Relaxed structures: BeHfSi

In BeHfSi, every Be atom was replaced by Mg, Sc or Mn. Each began in the structure of BeHfSi, and the atoms and the lattice relaxed within its symmetry.

MnHfSi (P63/mmc), held on the lattice of BeHfSi, spin-polarized, relaxed in PBEsol (ABINIT):
{"group": "P6_3/mmc", "cell": {"a": 3.684, "c": 7.057}, "sites": [["Hf", "2a", 0, 0, 0], ["Mn", "2c", "1/3", "2/3", 0.25], ["Si", "2d", "1/3", "2/3", 0.75]]}
